Relaxed structures from a DFT study of B on Hf's site in HfO2 (P42/nmc)

They can include metastable forms and reference structures, such as a clean host or a free molecule. Learned potentials proposed many of the starting structures, and made any amorphous part.

A periodic cell (BHf19O40, charge +3), relaxed in r2SCAN:
60
Lattice="3.5764 7.1528 -5.2019 3.5764 7.1528 5.2019 7.1528 -3.5764 -5.2019" pbc="T T T"
O 9.821 2.776 -8.116
O 9.994 6.096 -7.971
O 7.977 4.545 -7.599
Hf 6.252 4.43 -6.511
Hf 9.889 4.46 -6.429
O 6.304 6.241 -5.587
O 9.858 2.585 -5.501
O 13.402 9.924 -5.483
O 6.216 2.717 -5.412
O 9.749 6.334 -5.425
O 4.408 4.517 -5.061
O 7.955 0.92 -4.965
O 8.118 4.414 -5.018
O 11.837 7.953 -4.97
O 7.932 8.1 -4.866
Hf 8.069 6.218 -4.078
Hf 4.386 6.302 -4.013
Hf 8.04 9.929 -3.993
Hf 8.152 -0.83 -3.923
Hf 8.134 2.693 -3.877
Hf 4.548 2.819 -3.901
Hf 11.601 9.747 -3.934
Hf 11.528 6.259 -3.793
O 2.754 2.707 -2.956
O 6.328 10.065 -2.953
O 9.914 2.654 -2.868
O 6.37 6.536 -2.933
O 6.315 2.769 -2.833
O 9.651 6.622 -2.799
O 9.737 9.612 -2.818
O 4.574 4.55 -2.509
O 8.183 11.71 -2.477
O 4.607 0.87 -2.416
O 8.066 0.955 -2.382
O 8.108 4.52 -2.413
O 11.716 8.089 -2.361
O 4.622 7.794 -2.138
B 5.73 7.059 -1.771
Hf 2.721 0.936 -1.372
Hf 2.816 4.475 -1.429
Hf 6.345 11.674 -1.433
Hf 6.343 0.862 -1.333
Hf 6.351 4.336 -1.309
Hf 9.804 4.558 -1.244
Hf 10.026 8.078 -1.223
O 7.085 8.598 -0.999
O 5.91 6.321 -0.634
O 2.687 2.756 -0.351
O 6.462 9.708 -0.342
O 6.367 2.583 -0.24
O 9.766 6.297 -0.14
O 8 8.059 0.005
O 4.593 4.43 0.106
O 7.892 4.52 0.233
O 0.954 0.947 0.339
O 4.106 8.105 0.444
Hf 4.493 6.245 1.148
Hf 8.161 6.173 1.441
O 6.255 6.564 2.103
O 4.407 8.369 3.011

A periodic cell (BHf47O96, charge +3), relaxed in r2SCAN:
144
Lattice="0 -7.1528 10.4038 7.1528 -10.7293 0 7.1528 10.7293 0" pbc="T T T"
O 8.067 -6.211 0.218
O 4.444 -2.798 0.248
O 11.685 -2.644 0.189
O 4.429 4.599 0.212
O 8.088 8.012 0.224
O 4.448 -6.343 0.309
O 7.924 0.863 0.302
O 11.668 0.867 0.259
O 8.004 4.415 0.318
O 7.815 -2.631 0.385
O 1.008 0.925 0.389
O 4.325 0.928 0.504
Hf 4.472 -1 1.19
Hf 0.844 -0.926 1.228
Hf 4.431 2.842 1.216
Hf 8.061 6.246 1.228
Hf 8.123 -7.946 1.252
Hf 4.463 -4.558 1.305
Hf 7.995 -4.453 1.269
Hf 11.645 -4.394 1.295
Hf 11.596 -0.9 1.296
Hf 7.961 -0.878 1.384
Hf 7.996 2.638 1.359
Hf 11.709 2.607 1.353
O 9.851 -7.84 2.279
O 6.227 -4.433 2.347
O 9.8 -4.445 2.27
O 13.394 -0.962 2.271
O 9.822 -0.889 2.303
O 9.862 2.652 2.306
O 6.316 6.334 2.288
O 6.396 -8.221 2.37
O 2.662 -4.58 2.363
O 2.796 -0.646 2.351
O 6.094 -0.612 2.392
O 6.088 2.406 2.386
O 7.998 -6.207 2.836
O 0.987 -2.616 2.802
O 4.528 4.556 2.832
O 4.515 -6.364 2.91
O 4.429 -2.677 2.85
O 11.601 -2.703 2.851
O 7.954 -2.535 2.944
O 8.11 0.902 2.909
O 11.667 0.862 2.867
O 7.966 4.271 2.925
O 8.159 -10.204 3.115
B 2.122 -0.183 3.49
Hf 9.83 -6.238 3.796
Hf 13.461 -2.709 3.795
Hf 2.661 -6.381 3.886
Hf 6.273 -6.294 3.922
Hf 2.684 -2.896 3.94
Hf 9.809 -2.673 3.896
Hf 9.924 0.857 3.871
Hf 6.309 -9.852 3.998
Hf 6.195 -2.742 3.955
Hf 6.419 0.897 3.991
Hf 6.222 4.464 3.976
O 3.492 1.438 4.241
O 2.34 -0.889 4.646
O 6.239 -11.729 4.905
O 10.011 -8.167 4.896
O 2.639 -4.618 4.937
O 9.742 -4.461 4.859
O 13.343 -4.455 4.899
O 9.731 -0.882 4.918
O 6.196 -8.027 4.963
O 6.242 -4.532 4.955
O 6.127 -0.922 4.974
O 9.798 2.6 4.952
O 6.133 2.684 4.981
O 4.359 0.894 5.282
O 8.185 -6.379 5.447
O 0.925 -2.784 5.429
O 4.492 -9.883 5.451
O 11.552 -6.213 5.469
O 4.336 -2.727 5.462
O 7.977 -2.714 5.521
O 11.494 -2.67 5.469
O 7.896 0.883 5.491
O 7.985 4.429 5.521
O 7.725 -9.844 5.648
O 4.421 -6.305 5.553
Hf 8.007 -11.699 6.421
Hf 4.481 -8.114 6.511
Hf 0.931 -4.514 6.539
Hf 8.095 -4.547 6.478
Hf 11.641 -4.417 6.47
Hf 8.112 -0.945 6.519
Hf 11.66 -0.921 6.515
Hf 7.963 -8.111 6.585
Hf 11.691 -7.925 6.571
Hf 4.488 -4.554 6.564
Hf 4.565 -1.009 6.568
Hf 8.107 2.664 6.553
O 9.83 -11.591 7.354
O 6.265 -11.616 7.542
O 9.839 -8.033 7.477
O 9.866 -4.511 7.507
O 13.404 -4.505 7.52
O 6.3 -4.407 7.531
O 2.705 -4.326 7.507
O 6.329 -0.876 7.549
O 9.879 -0.856 7.521
O 2.723 -7.984 7.559
O 6.215 -7.951 7.584
O 6.324 2.737 7.556
O 4.544 0.905 7.934
O 8.028 -13.381 8.036
O 4.495 -9.812 8.063
O 11.645 -6.342 8.081
O 8.042 -6.231 8.089
O 8.113 -2.652 8.107
O 11.635 -2.701 8.079
O 4.516 -2.551 8.054
O 8.102 0.926 8.056
O 8.052 -9.734 8.184
O 0.958 -6.185 8.152
O 4.472 -6.094 8.207
Hf 9.914 -9.776 8.995
Hf 2.678 -2.615 9.042
Hf 6.277 -13.429 9.084
Hf 2.721 -9.906 9.094
Hf 6.265 -9.869 9.148
Hf 9.838 -6.287 9.084
Hf 6.289 -6.238 9.144
Hf 13.444 -6.24 9.098
Hf 9.87 -2.771 9.139
Hf 6.324 -2.675 9.095
Hf 6.325 0.892 9.078
Hf 2.713 -6.27 9.224
O 9.753 -11.51 10.028
O 6.304 -15.197 10.147
O 6.226 -11.68 10.139
O 9.803 -8.066 10.116
O 6.079 -8.037 10.148
O 13.573 -8.03 10.11
O 9.766 -4.546 10.128
O 2.7 -4.39 10.087
O 9.818 -0.967 10.132
O 6.32 -0.881 10.111
O 2.724 -8.113 10.156
O 6.176 -4.435 10.16

A periodic cell (BHf19O40, charge +3), relaxed in r2SCAN:
60
Lattice="3.5764 7.1528 -5.2019 3.5764 7.1528 5.2019 7.1528 -3.5764 -5.2019" pbc="T T T"
O 9.877 2.678 -8.096
O 7.99 4.344 -7.639
Hf 6.221 4.428 -6.62
Hf 9.785 4.442 -6.544
O 6.291 6.166 -5.586
O 9.931 2.629 -5.454
O 13.333 9.947 -5.453
O 6.333 2.785 -5.441
O 9.886 6.261 -5.418
O 8.207 4.422 -5.049
O 8.019 0.897 -4.922
O 8.061 8.029 -4.899
O 11.86 7.964 -4.941
Hf 8.053 6.174 -4.07
Hf 8.268 9.908 -4.149
Hf 11.65 9.872 -3.954
Hf 8.048 -0.931 -3.922
Hf 4.63 2.616 -3.877
Hf 8.116 2.719 -3.936
Hf 4.549 6.19 -3.895
Hf 11.488 6.342 -3.736
O 6.477 9.486 -3.156
O 6.349 6.027 -3.013
O 6.4 2.522 -2.862
O 9.811 9.59 -2.857
O 6.296 -1.09 -2.84
O 9.872 2.582 -2.817
O 9.619 6.579 -2.746
O 8.052 11.55 -2.489
O 4.553 4.375 -2.429
O 8.139 4.423 -2.446
O 8.18 0.589 -2.323
O 4.55 0.828 -2.303
O 11.735 7.963 -2.319
O 4.579 7.825 -2.063
O 7.087 8.818 -1.997
Hf 2.808 4.513 -1.392
Hf 6.338 4.703 -1.37
Hf 2.686 0.904 -1.33
Hf 6.364 0.861 -1.312
Hf 9.787 4.521 -1.293
Hf 6.297 11.794 -1.294
Hf 10.015 8.062 -1.133
B 5.379 7.839 -0.851
O 6.28 9.102 -0.88
O 6.033 6.58 -0.477
O 2.781 2.748 -0.377
O 6.406 2.641 -0.28
O 10.039 6.184 -0.192
O 4.698 4.535 0.124
O 7.917 4.631 0.179
O 7.854 11.52 0.164
O 8.389 8.014 0.273
O 4.482 8.13 0.314
O 1.087 0.825 0.364
Hf 4.487 6.235 1.252
Hf 8.11 6.336 1.331
O 6.305 9.682 2.076
O 6.256 6.321 2.236
O 4.386 8.187 2.908

A periodic cell (BHf47O96, charge +3), relaxed in r2SCAN:
144
Lattice="0 -7.1528 10.4038 7.1528 -10.7293 0 7.1528 10.7293 0" pbc="T T T"
O 4.52 -2.789 0.22
O 11.642 -2.636 0.242
O 8.054 -2.525 0.242
O 11.66 0.998 0.206
O 4.483 4.652 0.151
O 4.561 -6.253 0.263
O 8.112 -6.204 0.262
O 7.978 0.943 0.278
O 7.98 4.475 0.291
O 8.079 8.12 0.274
O 1.022 0.871 0.401
O 4.469 0.927 0.403
Hf 8.031 -4.342 1.125
Hf 4.583 2.861 1.079
Hf 8.003 -7.975 1.222
Hf 4.424 -0.992 1.156
Hf 11.585 -0.819 1.2
Hf 11.574 -4.35 1.286
Hf 8.04 2.719 1.327
Hf 11.602 2.718 1.311
Hf 8.028 6.307 1.257
Hf 4.499 -4.505 1.356
Hf 0.879 -0.891 1.421
Hf 7.872 -0.789 1.368
O 2.827 2.349 2.114
O 2.743 -1.169 2.222
O 9.787 -0.966 2.182
O 6.27 -8.218 2.294
O 6.358 -4.651 2.282
O 2.672 -4.57 2.295
O 9.728 -4.509 2.312
O 13.332 -0.923 2.322
O 6.175 2.527 2.346
O 9.829 2.69 2.304
O 6.216 6.216 2.27
O 6.024 -0.546 2.41
O 4.394 4.406 2.74
O 4.549 -2.821 2.84
O 7.904 -2.548 2.83
O 11.565 0.867 2.814
O 8.122 -6.595 2.899
O 4.504 -6.32 2.896
O 11.561 -2.753 2.87
O 0.845 -2.735 2.896
O 8.104 0.882 2.88
O 7.993 4.391 2.901
O 8.086 -10.171 3.166
O 3.441 1.628 3.212
Hf 9.745 -2.551 3.827
Hf 6.171 4.493 3.782
Hf 6.155 -9.825 3.892
Hf 6.303 -6.262 3.856
Hf 2.666 -6.147 3.915
Hf 9.828 -6.051 3.866
Hf 13.337 -2.67 3.903
Hf 2.671 -2.543 3.851
Hf 9.858 0.991 3.885
Hf 6.221 -2.677 3.969
Hf 6.403 0.949 4.04
B 8.88 -10.14 4.371
O 9.773 -8.884 4.353
O 2.355 -0.666 4.774
O 6.238 -11.612 4.924
O 6.274 -8.003 4.945
O 6.32 -4.48 4.907
O 13.245 -4.536 4.88
O 2.781 -4.367 4.886
O 9.882 -4.352 4.861
O 6.42 -0.913 4.948
O 9.796 -0.814 4.867
O 9.852 2.731 4.915
O 6.331 2.839 4.96
O 4.495 -9.788 5.424
O 11.352 -6.386 5.369
O 8.257 -6.293 5.445
O 4.433 -2.524 5.417
O 4.782 0.909 5.446
O 7.984 -9.782 5.498
O 4.462 -6.198 5.511
O 0.867 -2.697 5.468
O 8.118 -2.683 5.465
O 11.637 -2.638 5.48
O 8 0.98 5.466
O 8.198 4.581 5.503
Hf 11.631 -4.466 6.431
Hf 8.041 -11.672 6.524
Hf 11.767 -8.074 6.504
Hf 4.436 -7.989 6.474
Hf 0.941 -4.423 6.542
Hf 4.456 -4.392 6.499
Hf 8.063 -4.449 6.481
Hf 8.09 -0.869 6.473
Hf 11.659 -0.857 6.472
Hf 4.582 -0.799 6.525
Hf 8.108 2.8 6.489
Hf 7.93 -7.984 6.588
O 9.859 -8.181 7.204
O 9.883 -11.569 7.432
O 6.24 -11.606 7.523
O 2.699 -7.994 7.512
O 6.3 -4.483 7.479
O 9.845 -4.523 7.486
O 13.424 -4.439 7.483
O 2.696 -4.337 7.527
O 6.322 -0.899 7.535
O 9.873 -0.903 7.49
O 6.178 -7.966 7.584
O 6.353 2.751 7.558
O 4.472 -9.823 8.028
O 11.659 -6.269 7.995
O 8.091 -2.689 8.047
O 4.524 -2.644 8.02
O 4.552 0.943 8.044
O 8.061 -13.305 8.06
O 8.013 -9.769 8.052
O 8.064 -6.34 8.081
O 0.944 -6.183 8.134
O 4.453 -6.134 8.14
O 11.627 -2.724 8.068
O 8.09 0.889 8.055
Hf 9.853 -9.736 8.988
Hf 9.888 -6.135 9.048
Hf 6.261 -13.388 9.073
Hf 2.705 -9.846 9.069
Hf 6.239 -9.815 9.079
Hf 6.256 -6.233 9.115
Hf 13.421 -6.235 9.075
Hf 2.729 -2.592 9.053
Hf 6.309 -2.576 9.059
Hf 9.855 -2.64 9.072
Hf 6.34 0.977 9.121
Hf 2.711 -6.221 9.184
O 9.976 -7.954 9.921
O 6.434 -15.176 10.101
O 6.372 -11.592 10.082
O 9.783 -11.506 10.057
O 2.846 -8.057 10.051
O 13.414 -7.977 10.135
O 2.745 -4.365 10.128
O 6.182 -4.397 10.084
O 9.821 -4.415 10.127
O 9.791 -0.9 10.107
O 6.352 -0.811 10.097
O 6.202 -8.036 10.164

A periodic cell (BHf47O96, charge +3), relaxed in r2SCAN:
144
Lattice="0 -7.1528 10.4038 7.1528 -10.7293 0 7.1528 10.7293 0" pbc="T T T"
O 4.425 -2.883 0.197
O 11.566 0.957 0.241
O 4.397 4.564 0.198
O 4.422 -6.289 0.265
O 8.193 -6.333 0.297
O 8.025 -2.626 0.277
O 11.501 -2.535 0.254
O 7.799 4.475 0.314
O 7.968 8.04 0.271
O 4.432 0.859 0.404
O 7.741 0.913 0.405
O 1.021 0.876 0.461
Hf 8.097 -4.485 1.176
Hf 4.377 -1.054 1.163
Hf 4.493 2.791 1.181
Hf 11.674 -4.368 1.258
Hf 0.932 -0.964 1.321
Hf 8.193 -0.853 1.345
Hf 11.754 -0.804 1.34
Hf 8.03 2.715 1.335
Hf 8.053 6.254 1.293
Hf 8.23 -8.067 1.422
Hf 4.539 -4.545 1.367
Hf 11.709 2.689 1.356
O 9.845 -4.135 2.118
O 6.372 -4.5 2.335
O 2.681 -4.417 2.314
O 2.693 -1.119 2.285
O 9.948 -0.854 2.318
O 9.843 2.745 2.285
O 6.266 6.262 2.342
O 6.356 -8.074 2.364
O 10.015 -7.974 2.356
O 6.237 -1.02 2.369
O 13.519 -0.609 2.356
O 6.154 2.605 2.428
O 4.541 -2.807 2.804
O 5.229 -0.026 2.814
O 4.45 4.6 2.786
O 8.172 -6.261 2.891
O 4.536 -6.247 2.897
O 0.836 -2.68 2.868
O 11.766 -2.563 2.856
O 8.04 -2.502 2.906
O 8.115 0.842 2.907
O 11.639 0.995 2.853
O 8.046 4.462 2.908
O 8.245 -9.656 3.28
Hf 9.901 -2.761 3.825
Hf 2.711 -2.671 3.765
Hf 6.208 4.481 3.786
Hf 6.243 -9.774 3.932
Hf 6.363 -6.227 3.851
Hf 6.281 -2.73 3.88
Hf 9.898 0.885 3.896
Hf 9.92 -6.513 3.965
Hf 2.698 -6.284 3.972
Hf 13.438 -2.768 3.974
Hf 6.495 1.041 4.148
B 8.897 -9.637 4.54
O 10.166 -4.568 4.693
O 2.474 -0.361 4.77
O 2.773 -4.402 4.864
O 9.884 -0.896 4.927
O 9.877 2.63 4.923
O 6.287 -11.657 4.954
O 9.603 -8.427 4.969
O 6.259 -7.913 4.972
O 13.401 -4.575 4.967
O 6.249 -4.485 4.959
O 6.431 -0.992 5.01
O 6.621 2.868 4.96
O 4.383 -2.53 5.338
O 4.571 -9.821 5.438
O 11.531 -6.519 5.428
O 0.952 -2.681 5.436
O 4.373 -6.224 5.534
O 8.191 -6.207 5.492
O 8.253 -2.815 5.463
O 11.665 -2.7 5.496
O 4.869 0.991 5.461
O 7.804 -9.774 5.572
O 8.078 0.874 5.553
O 8.369 4.543 5.609
O 2.677 -0.493 6.244
Hf 11.585 -4.539 6.429
Hf 4.37 -4.39 6.379
Hf 8.138 -1.013 6.438
Hf 11.556 -0.873 6.429
Hf 4.772 -0.828 6.436
Hf 7.78 -11.668 6.503
Hf 4.497 -8.013 6.532
Hf 7.992 -7.919 6.549
Hf 0.944 -4.441 6.511
Hf 11.573 -8.163 6.617
Hf 7.893 -4.453 6.604
Hf 8.081 2.73 6.583
O 9.781 -4.604 7.413
O 2.74 -7.965 7.539
O 13.475 -4.435 7.525
O 6.077 -4.14 7.477
O 6.084 -11.708 7.584
O 6.287 -8.17 7.583
O 9.765 -7.997 7.608
O 2.704 -4.398 7.572
O 9.85 -0.924 7.554
O 6.431 -0.832 7.59
O 6.204 2.647 7.559
O 8.099 -13.213 8.038
O 4.443 -9.84 8.034
O 11.633 -6.219 8.047
O 4.305 -2.269 8
O 4.362 0.792 8.038
O 8.086 -10.108 8.096
O 4.518 -6.269 8.125
O 7.888 -6.185 8.103
O 11.56 -2.887 8.093
O 8.044 -2.736 8.078
O 8.088 1.054 8.129
O 0.889 -6.307 8.189
Hf 9.821 -6.169 9.015
Hf 6.211 -13.474 9.056
Hf 2.7 -9.921 9.085
Hf 6.245 -9.914 9.088
Hf 2.723 -6.332 9.132
Hf 13.385 -6.217 9.126
Hf 9.813 -2.706 9.101
Hf 6.177 -2.612 9.075
Hf 6.29 0.953 9.089
Hf 9.775 -9.688 9.21
Hf 2.668 -2.753 9.165
Hf 6.186 -6.329 9.286
O 9.738 -11.579 9.9
O 6.34 -11.713 10.146
O 6.084 -8.158 10.139
O 2.744 -8.129 10.125
O 9.587 -4.476 10.092
O 6.074 -4.427 10.073
O 9.656 -0.967 10.116
O 6.119 -0.801 10.127
O 6.27 -15.199 10.155
O 13.404 -7.996 10.166
O 9.628 -7.879 10.151
O 2.765 -4.524 10.151

A periodic cell (BHf19O40, charge +3), relaxed in HSE06:
60
Lattice="3.5764 7.1528 -5.2019 3.5764 7.1528 5.2019 7.1528 -3.5764 -5.2019" pbc="T T T"
O 9.827 2.775 -8.094
O 9.994 6.094 -7.959
O 7.973 4.53 -7.621
Hf 6.25 4.421 -6.508
Hf 9.89 4.461 -6.432
O 6.298 6.235 -5.568
O 9.859 2.589 -5.48
O 13.39 9.924 -5.456
O 6.217 2.715 -5.389
O 9.75 6.34 -5.414
O 4.405 4.514 -5.074
O 7.972 0.922 -4.988
O 8.117 4.414 -5.039
O 11.841 7.949 -4.994
O 7.927 8.099 -4.873
Hf 8.063 6.209 -4.081
Hf 4.39 6.294 -4.014
Hf 8.038 9.935 -3.995
Hf 8.152 -0.828 -3.933
Hf 8.134 2.694 -3.879
Hf 4.547 2.812 -3.892
Hf 11.61 9.756 -3.934
Hf 11.516 6.268 -3.79
O 2.747 2.71 -2.945
O 6.372 6.534 -2.912
O 6.326 10.062 -2.944
O 9.912 2.662 -2.845
O 6.315 2.762 -2.814
O 9.643 6.622 -2.785
O 9.731 9.614 -2.8
O 4.571 4.554 -2.518
O 8.182 11.708 -2.488
O 4.607 0.873 -2.433
O 8.065 0.954 -2.404
O 8.104 4.522 -2.435
O 11.711 8.093 -2.384
O 4.635 7.795 -2.143
B 5.729 7.059 -1.78
Hf 2.714 0.937 -1.368
Hf 2.808 4.483 -1.426
Hf 6.341 11.661 -1.431
Hf 6.347 0.869 -1.339
Hf 6.346 4.347 -1.311
Hf 9.797 4.551 -1.246
Hf 10.023 8.08 -1.224
O 7.112 8.59 -0.989
O 5.903 6.342 -0.634
O 2.687 2.757 -0.341
O 6.497 9.676 -0.345
O 6.369 2.588 -0.224
O 9.778 6.296 -0.127
O 7.998 8.057 -0.015
O 4.594 4.437 0.093
O 7.893 4.532 0.213
O 0.96 0.941 0.322
O 4.106 8.112 0.437
Hf 4.487 6.251 1.153
Hf 8.165 6.176 1.445
O 6.256 6.563 2.118
O 4.402 8.365 3

A periodic cell (BHf19O40, charge +2, net moment 1 μB), relaxed in HSE06:
60
Lattice="3.5764 7.1528 -5.2019 3.5764 7.1528 5.2019 7.1528 -3.5764 -5.2019" pbc="T T T"
O 9.781 2.585 -8.171
O 8.106 4.508 -7.595
Hf 6.335 4.47 -6.616
Hf 9.907 4.601 -6.361
O 9.837 2.698 -5.502
O 6.152 6.168 -5.532
O 13.391 10.009 -5.491
O 6.304 2.845 -5.401
O 9.731 6.448 -5.333
O 7.96 0.979 -4.967
O 8.151 4.545 -4.988
O 11.836 7.976 -5.043
O 7.754 8.128 -4.739
Hf 8.166 -0.813 -3.979
Hf 4.36 6.205 -4.026
Hf 8.086 2.766 -3.915
Hf 8.023 6.287 -3.942
Hf 11.595 9.853 -3.944
Hf 8.034 9.983 -3.939
Hf 4.667 -0.829 -3.768
Hf 4.575 2.712 -3.848
Hf 11.486 6.355 -3.745
O 2.703 2.641 -3.093
O 9.909 2.76 -2.895
O 6.216 6.326 -2.907
O 6.293 10.163 -2.889
O 6.301 2.774 -2.784
O 9.792 9.771 -2.812
O 6.47 -0.943 -2.71
O 9.681 6.484 -2.717
O 4.5 4.5 -2.461
O 8.174 11.792 -2.476
O 8.076 1.087 -2.427
O 8.047 4.526 -2.395
O 11.618 8.052 -2.346
O 4.563 0.877 -2.19
O 4.513 7.706 -2.201
O 7.868 8.057 -2.121
B 5.728 7.134 -1.8
O 6.756 8.269 -1.504
Hf 6.332 11.869 -1.505
Hf 2.729 4.58 -1.418
Hf 2.677 0.913 -1.265
Hf 6.407 0.931 -1.328
Hf 6.27 4.416 -1.293
Hf 9.79 4.604 -1.323
Hf 9.903 8.119 -1.124
O 5.851 6.376 -0.611
O 2.625 2.799 -0.373
O 6.294 2.628 -0.193
O 9.905 6.242 -0.133
O 4.529 4.491 0.149
O 7.693 11.465 0.113
O 7.859 4.607 0.246
O 1.044 0.918 0.371
O 8.351 8.082 0.424
O 4.228 8.224 0.379
Hf 4.54 6.356 1.158
O 6.318 6.481 2.161
O 4.428 8.262 2.963

A periodic cell (BHf19O40, charge +1), relaxed in HSE06:
60
Lattice="3.5764 7.1528 -5.2019 3.5764 7.1528 5.2019 7.1528 -3.5764 -5.2019" pbc="T T T"
O 9.744 2.553 -8.146
O 8.081 4.434 -7.596
Hf 6.265 4.506 -6.625
Hf 9.845 4.569 -6.383
O 6.426 6.257 -5.622
O 9.878 2.676 -5.486
O 9.548 6.4 -5.548
O 13.415 9.855 -5.47
O 6.322 2.823 -5.38
O 4.57 4.529 -5.073
O 8.147 4.424 -4.997
O 11.502 8.066 -4.874
O 7.985 0.959 -4.818
O 7.866 8.21 -4.799
Hf 7.994 6.263 -4.154
Hf 4.532 2.717 -4.02
Hf 4.315 6.236 -3.998
Hf 8.19 -0.874 -3.909
Hf 11.517 9.908 -3.904
Hf 8.015 10.052 -3.934
Hf 4.672 -0.855 -3.821
Hf 8.082 2.763 -3.809
Hf 11.908 6.338 -3.817
O 9.864 6.055 -2.953
O 6.276 6.487 -2.965
O 9.892 2.812 -2.875
O 6.464 -1.058 -2.808
O 6.249 2.71 -2.762
O 9.754 9.763 -2.763
O 6.331 9.914 -2.8
O 2.917 2.66 -2.71
O 4.568 4.635 -2.457
O 8.989 7.139 -2.547
O 8.027 4.48 -2.371
O 8.059 11.704 -2.43
O 4.563 0.725 -2.275
O 8.111 0.969 -2.287
O 4.532 7.734 -2.192
O 11.667 7.869 -2.245
B 5.651 7.034 -1.847
Hf 9.87 4.451 -1.35
Hf 2.81 4.567 -1.382
Hf 6.355 0.978 -1.28
Hf 6.3 4.436 -1.291
Hf 6.332 11.526 -1.298
Hf 2.783 1.027 -1.217
Hf 10.017 8.134 -1.012
O 5.97 6.492 -0.643
O 6.237 2.721 -0.189
O 2.668 2.852 -0.205
O 9.981 6.186 -0.23
O 6.315 9.992 -0.003
O 4.555 4.568 0.158
O 7.936 4.557 0.218
O 1.069 0.884 0.325
O 8.326 8.05 0.306
O 4.141 8.258 0.398
Hf 4.486 6.432 1.207
O 6.322 6.206 2.057
O 4.579 8.101 2.91

A periodic cell (BHf19O40, net moment 1 μB), relaxed in HSE06:
60
Lattice="3.5764 7.1528 -5.2019 3.5764 7.1528 5.2019 7.1528 -3.5764 -5.2019" pbc="T T T"
O 9.744 2.508 -8.176
O 10.071 6.11 -7.995
O 8.137 4.451 -7.586
Hf 6.314 4.523 -6.605
Hf 9.862 4.583 -6.359
O 6.454 6.262 -5.598
O 9.885 2.679 -5.514
O 9.607 6.402 -5.508
O 13.423 9.89 -5.502
O 6.322 2.793 -5.438
O 4.58 4.535 -5.06
O 8.165 4.461 -4.963
O 8.01 0.957 -4.856
O 11.53 8.087 -4.886
O 7.916 8.203 -4.817
Hf 4.507 2.732 -4.012
Hf 4.314 6.244 -4.016
Hf 8.087 6.32 -4.013
Hf 8.206 -0.84 -3.924
Hf 8.074 2.756 -3.855
Hf 11.551 9.948 -3.95
Hf 8.046 10.019 -3.901
Hf 4.697 -0.859 -3.808
Hf 11.853 6.337 -3.824
O 9.903 6.05 -2.97
O 6.219 6.388 -2.977
O 9.884 2.798 -2.917
O 6.252 2.703 -2.799
O 9.826 9.829 -2.818
O 6.335 9.932 -2.809
O 2.874 2.624 -2.731
O 8.024 4.469 -2.37
O 4.527 4.572 -2.44
O 8.081 11.696 -2.393
O 8.118 0.973 -2.3
O 8.462 7.492 -2.336
O 4.568 0.705 -2.248
O 4.527 7.698 -2.194
O 11.652 7.85 -2.246
B 5.634 6.985 -1.857
Hf 2.767 4.544 -1.365
Hf 9.882 4.498 -1.427
Hf 6.36 0.969 -1.291
Hf 6.285 4.428 -1.315
Hf 6.335 11.544 -1.291
Hf 2.803 0.996 -1.203
Hf 9.94 8.09 -1.103
O 5.957 6.465 -0.653
O 6.257 2.717 -0.224
O 2.688 2.823 -0.211
O 9.977 6.182 -0.226
O 6.312 10 -0.021
O 4.56 4.544 0.189
O 7.921 4.585 0.21
O 1.085 0.9 0.34
O 8.351 8.051 0.38
O 4.184 8.223 0.389
Hf 4.5 6.406 1.221
O 6.343 6.174 2.059
O 4.61 8.011 2.919

A periodic cell (BHf19O40, charge -1), relaxed in HSE06:
60
Lattice="3.5764 7.1528 -5.2019 3.5764 7.1528 5.2019 7.1528 -3.5764 -5.2019" pbc="T T T"
O 9.895 2.846 -8.072
O 8.008 4.474 -7.563
Hf 6.27 4.426 -6.516
Hf 9.732 4.526 -6.519
O 6.383 2.685 -5.498
O 9.866 2.751 -5.491
O 6.138 6.175 -5.458
O 9.969 6.297 -5.455
O 13.523 9.791 -5.509
O 4.344 4.261 -5.027
O 8.119 4.545 -4.963
O 7.979 7.955 -5.034
O 8.16 0.919 -4.898
O 11.652 8.13 -4.897
O 4.526 8 -4.716
Hf 4.446 6.074 -4.007
Hf 8.056 9.715 -3.954
Hf 8.078 -0.875 -3.868
Hf 8.071 2.725 -3.931
Hf 11.659 9.886 -3.871
Hf 4.5 2.576 -3.845
Hf 7.959 6.304 -3.776
Hf 11.573 6.402 -3.822
O 2.656 2.589 -2.963
O 6.337 10.16 -3.03
O 6.233 -0.957 -2.877
O 9.827 2.622 -2.901
O 6.273 2.706 -2.895
O 6.175 6.044 -2.902
O 9.836 9.906 -2.893
O 9.814 6.191 -2.836
O 8.128 8.052 -2.533
O 4.502 0.937 -2.351
O 4.372 4.414 -2.377
O 8.137 11.783 -2.361
O 7.995 0.889 -2.317
O 8.044 4.444 -2.31
O 11.623 8.05 -2.329
O 4.616 8.379 -1.987
Hf 6.291 11.605 -1.439
Hf 2.675 0.824 -1.315
Hf 6.262 0.907 -1.296
Hf 6.18 4.536 -1.341
Hf 9.821 4.457 -1.278
Hf 9.722 8.039 -1.326
Hf 2.663 4.473 -1.196
B 5.192 8.659 -0.795
O 5.967 9.719 -0.455
O 2.642 2.625 -0.345
O 6.208 2.696 -0.278
O 9.962 6.263 -0.296
O 6.269 6.066 -0.078
O 4.357 4.435 0.233
O 8.219 4.444 0.268
O 8.237 8.047 0.259
O 4.578 8.08 0.332
Hf 8.021 6.273 1.219
Hf 4.57 6.183 1.313
O 6.337 6.353 2.386
O 4.449 7.969 2.942
